Relaxed structures: BaMn3O6

In BaMn3O6, one O atom in 24 (site 6 of 7) was replaced by C or N. All runs used one cell of 40 atoms, in which the atoms and the lattice relaxed.

BaMn3O6 (C2/m), spin-polarized, not the ground state, relaxed in r2SCAN:
{"group": "C2/m", "cell": {"a": 20.764, "b": 3.971, "c": 5.664, "beta": 97.93}, "sites": [["Ba", "4i", 0.0686, 0.5, 0.7844], ["Mn", "4i", 0.063, 0, 0.2818], ["Mn", "4i", 0.206, 0, 0.8512], ["Mn", "4i", 0.2064, 0, 0.3524], ["O", "2a", 0, 0, 0], ["O", "2c", 0, 0, 0.5], ["O", "4i", 0.0645, 0.5, 0.2814], ["O", "4i", 0.1442, 0, 0.5633], ["O", "4i", 0.1454, 0, 0.0753], ["O", "4i", 0.2258, 0.5, 0.8608], ["O", "4i", 0.2282, 0.5, 0.365]]}

BaMn3O6 (C2/m), spin-polarized, not the ground state, relaxed in PBEsol:
{"group": "C2/m", "cell": {"a": 20.526, "b": 3.913, "c": 5.591, "beta": 97.82}, "sites": [["Ba", "4i", 0.0686, 0.5, 0.7842], ["Mn", "4i", 0.0638, 0, 0.2819], ["Mn", "4i", 0.2063, 0, 0.8524], ["Mn", "4i", 0.2066, 0, 0.3536], ["O", "2a", 0, 0, 0], ["O", "2c", 0, 0, 0.5], ["O", "4i", 0.0653, 0.5, 0.2822], ["O", "4i", 0.1437, 0, 0.5663], ["O", "4i", 0.1443, 0, 0.0763], ["O", "4i", 0.2243, 0.5, 0.8605], ["O", "4i", 0.2261, 0.5, 0.3641]]}

BaMn3O6 (C2/m), spin-polarized, not the ground state, relaxed in HSE06:
{"group": "C2/m", "cell": {"a": 20.869, "b": 3.996, "c": 5.638, "beta": 98.44}, "sites": [["Ba", "4i", 0.0688, 0.5, 0.7861], ["Mn", "4i", 0.0625, 0, 0.2828], ["Mn", "4i", 0.2059, 0, 0.8496], ["Mn", "4i", 0.2064, 0, 0.3502], ["O", "2a", 0, 0, 0], ["O", "2c", 0, 0, 0.5], ["O", "4i", 0.0633, 0.5, 0.2813], ["O", "4i", 0.1445, 0, 0.5613], ["O", "4i", 0.146, 0, 0.0694], ["O", "4i", 0.2274, 0.5, 0.8624], ["O", "4i", 0.2297, 0.5, 0.3633]]}

BaMn3O6 (C2/m), spin-polarized, not the ground state, relaxed in HSE12s:
{"group": "C2/m", "cell": {"a": 20.729, "b": 3.892, "c": 5.739, "beta": 98.25}, "sites": [["Ba", "4i", 0.069, 0.5, 0.7816], ["Mn", "4i", 0.0638, 0, 0.2759], ["Mn", "4i", 0.2055, 0, 0.8399], ["Mn", "4i", 0.2064, 0, 0.34], ["O", "2a", 0, 0, 0], ["O", "2c", 0, 0, 0.5], ["O", "4i", 0.0619, 0.5, 0.2695], ["O", "4i", 0.1389, 0, 0.5203], ["O", "4i", 0.148, 0, 0.0577], ["O", "4i", 0.2224, 0.5, 0.8442], ["O", "4i", 0.2308, 0.5, 0.3686]]}

C substituting for O (site 6 of 7) in BaMn3O6 (C2/m), 1 in 24, spin-polarized, not the ground state, relaxed in r2SCAN:
40
Lattice="-0.8048 -3.9464 5.606 0.8045 -3.9464 -5.6062 10.4025 1.9737 -0.028" pbc="T T T"
O 0.822 -3.947 -5.589
Mn 1.906 -3.944 -3.998
Mn 4.89 -3.946 -3.651
O 5.253 -2.03 -3.576
O 7.817 -1.971 -3.193
O 0.407 -3.947 -2.808
O 3.31 -3.945 -2.417
O 5.95 -3.935 -2.023
Mn 6.371 -1.974 -1.994
O 9.285 -3.946 -1.604
Mn 9.336 -1.973 -1.606
O 9.286 0 -1.609
Ba 1.629 -5.931 -1.205
Ba 1.629 -1.961 -1.206
O 4.82 -5.979 -0.796
Mn 4.354 -3.947 -0.847
O 4.814 -1.914 -0.79
Mn 4.488 0.001 -0.805
O 7.417 -5.916 -0.429
O 7.406 -1.976 -0.435
O 0.002 -3.946 0.036
O 2.906 -3.948 0.39
O 3.026 0.002 0.41
O 5.522 -3.947 0.747
Mn 5.99 -5.985 0.814
Mn 5.989 -1.906 0.815
C 5.64 0.001 0.766
Ba 8.793 -3.947 1.175
Ba 8.829 0.002 1.177
O 1.121 -5.924 1.574
Mn 1.089 -3.949 1.586
O 1.129 -1.968 1.575
Mn 3.957 -3.947 1.944
O 4.456 -1.916 2.032
O 7.021 -1.976 2.4
O -0.388 -3.946 2.792
O 2.499 -3.948 3.094
O 5.148 -3.958 3.528
Mn 5.583 -1.972 3.612
Mn 8.539 -1.971 4.005

C substituting for O (site 6 of 7) in BaMn3O6 (C2/m), 1 in 24, spin-polarized, not the ground state, relaxed in PBEsol:
40
Lattice="-0.8021 -3.8961 5.5431 0.8025 -3.8961 -5.5431 10.2598 1.9475 -0.0438" pbc="T T T"
Mn 1.894 -3.895 -3.965
Mn 4.815 -3.896 -3.628
O 5.154 -1.964 -3.542
O 7.75 -1.941 -3.153
O 0.402 -3.899 -2.78
O 3.257 -3.895 -2.376
O 5.909 -3.896 -2.009
Mn 6.301 -1.949 -1.976
O 9.14 -3.892 -1.607
Mn 9.194 -1.95 -1.613
O 9.145 -0.005 -1.615
Ba 1.602 -5.854 -1.199
Ba 1.602 -1.939 -1.201
O 4.724 -5.866 -0.793
Mn 4.332 -3.896 -0.841
O 4.722 -1.926 -0.796
Mn 4.412 0 -0.782
O 7.343 -5.846 -0.431
O 7.339 -1.947 -0.429
O 0.002 -3.895 0
O 2.896 -3.898 0.39
O 2.923 0.002 0.398
O 5.491 -3.896 0.744
Mn 5.906 -5.926 0.798
Mn 5.903 -1.867 0.799
C 5.576 0 0.764
Ba 8.655 -3.897 1.14
Ba 8.69 -0.001 1.141
O 1.105 -5.845 1.547
O 1.116 -1.948 1.547
Mn 1.086 -3.898 1.563
Mn 3.942 -3.897 1.93
O 4.349 -1.932 2.002
O 6.944 -1.954 2.384
O -0.398 -3.894 2.768
O 2.465 -3.898 3.038
O 5.103 -3.897 3.498
Mn 5.499 -1.947 3.567
Mn 8.391 -1.948 3.935
O -0.798 -3.897 5.538

N substituting for O (site 6 of 7) in BaMn3O6 (C2/m), 1 in 24, spin-polarized, not the ground state, relaxed in r2SCAN:
40
Lattice="-0.7917 -3.9671 5.597 0.7921 -3.9715 -5.6001 10.3677 1.9841 -0.0084" pbc="T T T"
O 0.799 -3.971 -5.58
Mn 1.891 -3.969 -4.003
Mn 4.872 -3.972 -3.64
O 5.255 -2.061 -3.547
O 7.85 -1.983 -3.191
O 0.405 -3.97 -2.786
O 3.344 -3.961 -2.453
O 5.934 -4.051 -2.02
Mn 6.413 -1.989 -1.975
O 9.252 -3.974 -1.582
Mn 9.303 -1.985 -1.585
O 9.251 0.004 -1.583
Ba 1.613 -5.966 -1.205
Ba 1.611 -1.972 -1.203
O 4.759 -6.018 -0.791
Mn 4.351 -3.969 -0.841
O 4.814 -1.918 -0.794
Mn 4.463 0.002 -0.81
O 7.367 -5.951 -0.463
O 7.426 -1.991 -0.397
O 0.003 -3.968 0.022
O 2.9 -3.971 0.403
O 3.018 0.003 0.421
Mn 5.965 -5.995 0.823
O 5.524 -3.969 0.753
Mn 5.958 -1.941 0.813
N 5.606 -0.001 0.757
Ba 8.763 -3.971 1.197
Ba 8.775 0.003 1.199
O 1.119 -5.952 1.579
Mn 1.075 -3.97 1.578
O 1.125 -1.984 1.584
Mn 3.956 -3.974 1.958
O 4.41 -1.916 2.012
O 6.966 -1.986 2.436
O 9.968 -1.984 2.778
O 2.534 -3.978 3.17
O 5.144 -3.889 3.525
Mn 5.514 -1.984 3.604
Mn 8.49 -1.982 4.018

N substituting for O (site 6 of 7) in BaMn3O6 (C2/m), 1 in 24, spin-polarized, not the ground state, relaxed in PBEsol:
40
Lattice="-0.7831 -3.8851 5.531 0.783 -3.885 -5.5309 10.2421 1.9427 -0.0106" pbc="T T T"
Mn 1.879 -3.884 -3.959
Mn 4.782 -3.885 -3.607
O 5.119 -1.951 -3.524
O 7.724 -1.949 -3.142
O 0.397 -3.887 -2.767
O 3.282 -3.884 -2.386
O 5.908 -3.883 -2.003
Mn 6.28 -1.944 -1.961
O 9.116 -3.882 -1.566
Mn 9.159 -1.942 -1.573
O 9.118 -0.003 -1.578
Ba 1.593 -5.833 -1.19
Ba 1.593 -1.937 -1.192
O 4.696 -5.839 -0.785
Mn 4.338 -3.885 -0.829
O 4.696 -1.931 -0.783
Mn 4.389 0 -0.779
O 7.329 -5.835 -0.42
O 7.328 -1.935 -0.42
O 0.007 -3.883 0.016
O -0.001 -0.002 0.003
O 2.905 -3.886 0.411
O 2.907 0.001 0.41
Mn 5.885 -5.894 0.806
O 5.518 -3.885 0.76
Mn 5.885 -1.876 0.806
N 5.53 0 0.759
Ba 8.644 -3.886 1.177
Ba 8.664 0.001 1.178
O 1.122 -5.829 1.561
Mn 1.088 -3.885 1.565
O 1.129 -1.941 1.562
Mn 3.954 -3.885 1.953
O 4.336 -1.934 2.007
O 6.941 -1.936 2.386
O -0.391 -3.883 2.77
O 2.505 -3.886 3.101
O 5.125 -3.887 3.511
Mn 5.499 -1.941 3.569
Mn 8.378 -1.942 3.963
